Relaxed structures: CuNi4GaSe8

Biaxial strain was applied to CuNi4GaSe8 in the (110) plane. Positive strain is tensile. The atoms and the rest of the lattice relaxed, so that the only stress is the imposed one.

CuNi4GaSe8 (F-43m), -1.5% biaxial strain in the (110) plane, relaxed in PBEsol (Quantum ESPRESSO) (doubtful):
{"group": "Imm2", "cell": {"a": 7.022, "b": 7.246, "c": 9.931}, "sites": [["Cu", "2b", 0, 0.5, 0.2459], ["Ga", "2a", 0, 0, 0.5051], ["Ni", "4c", 0.2441, 0, 0.1226], ["Ni", "4d", 0, 0.2456, 0.8771], ["Se", "4c", 0.2209, 0.5, 0.8629], ["Se", "4c", 0.2256, 0, 0.8842], ["Se", "4d", 0, 0.2261, 0.1146], ["Se", "4d", 0, 0.281, 0.6381]]}

CuNi4GaSe8 (F-43m), -0.75% biaxial strain in the (110) plane, relaxed in PBEsol (Quantum ESPRESSO) (doubtful):
{"group": "Imm2", "cell": {"a": 7.076, "b": 7.185, "c": 10.007}, "sites": [["Cu", "2b", 0, 0.5, 0.2481], ["Ga", "2a", 0, 0, 0.5025], ["Ni", "4c", 0.2446, 0, 0.1225], ["Ni", "4d", 0, 0.2452, 0.8772], ["Se", "4c", 0.221, 0.5, 0.8617], ["Se", "4c", 0.2262, 0, 0.8854], ["Se", "4d", 0, 0.2265, 0.1139], ["Se", "4d", 0, 0.28, 0.6388]]}

CuNi4GaSe8 (F-43m), +0.75% biaxial strain in the (110) plane, relaxed in PBEsol (Quantum ESPRESSO) (doubtful):
{"group": "Imm2", "cell": {"a": 7.079, "b": 7.183, "c": 10.158}, "sites": [["Cu", "2b", 0, 0.5, 0.7517], ["Ga", "2a", 0, 0, 0.4978], ["Ni", "4c", 0.2448, 0, 0.8777], ["Ni", "4d", 0, 0.2455, 0.1225], ["Se", "4c", 0.222, 0.5, 0.14], ["Se", "4c", 0.2271, 0, 0.1129], ["Se", "4d", 0, 0.2273, 0.8878], ["Se", "4d", 0, 0.2789, 0.3594]]}

CuNi4GaSe8 (F-43m), +1.5% biaxial strain in the (110) plane, relaxed in PBEsol (Quantum ESPRESSO) (doubtful):
{"group": "Imm2", "cell": {"a": 7.022, "b": 7.236, "c": 10.234}, "sites": [["Cu", "2b", 0, 0.5, 0.2462], ["Ga", "2a", 0, 0, 0.5046], ["Ni", "4c", 0.2446, 0, 0.1221], ["Ni", "4d", 0, 0.2459, 0.8775], ["Se", "4c", 0.223, 0.5, 0.8596], ["Se", "4c", 0.2276, 0, 0.8875], ["Se", "4d", 0, 0.2278, 0.111], ["Se", "4d", 0, 0.2788, 0.6419]]}

CuNi4GaSe8 (F-43m), +1.5% biaxial strain in the (110) plane, other dimensions held, relaxed in PBEsol (Quantum ESPRESSO) (doubtful):
{"group": "Imm2", "cell": {"a": 7.129, "b": 7.236, "c": 10.234}, "sites": [["Cu", "2b", 0, 0.5, 0.2482], ["Ga", "2a", 0, 0, 0.5022], ["Ni", "4c", 0.2448, 0, 0.1223], ["Ni", "4d", 0, 0.2453, 0.8775], ["Se", "4c", 0.2212, 0.5, 0.8597], ["Se", "4c", 0.2263, 0, 0.8875], ["Se", "4d", 0, 0.2263, 0.1118], ["Se", "4d", 0, 0.2796, 0.641]]}
